Relaxed structures: Ba2YNbO6

Shear strain was applied to Ba2YNbO6 between [110] and [001]. The strain is the decrease of the right angle between them, in hundredths of a radian. Only the atoms relaxed in the strained cells.

Ba2YNbO6 (Fm-3m), +1.8% shear strain between [110] and [001], relaxed in PBEsol:
{"group": "C2/m", "cell": {"a": 10.212, "b": 5.946, "c": 5.946, "beta": 124.58}, "sites": [["Ba", "4i", 0.2498, 0, 0.7478], ["Nb", "2d", 0, 0.5, 0.5], ["O", "4i", 0.2364, 0.5, 0.7345], ["O", "8j", 0.0009, 0.2636, 0.2645], ["Y", "2a", 0, 0, 0]]}

Ba2YNbO6 (Fm-3m), +3.6% shear strain between [110] and [001], relaxed in PBEsol:
{"group": "C2/m", "cell": {"a": 10.124, "b": 5.946, "c": 5.947, "beta": 123.88}, "sites": [["Ba", "4i", 0.2494, 0, 0.7452], ["Nb", "2d", 0, 0.5, 0.5], ["O", "4i", 0.2364, 0.5, 0.7329], ["O", "8j", 0.002, 0.2634, 0.2657], ["Y", "2a", 0, 0, 0]]}

Ba2YNbO6 (Fm-3m), +5.4% shear strain between [110] and [001], relaxed in PBEsol (doubtful):
{"group": "C2/m", "cell": {"a": 10.037, "b": 5.946, "c": 5.948, "beta": 123.19}, "sites": [["Ba", "4i", 0.2485, 0, 0.7422], ["Nb", "2d", 0, 0.5, 0.5], ["O", "4i", 0.2364, 0.5, 0.7318], ["O", "8j", 0.0034, 0.2632, 0.2672], ["Y", "2a", 0, 0, 0]]}
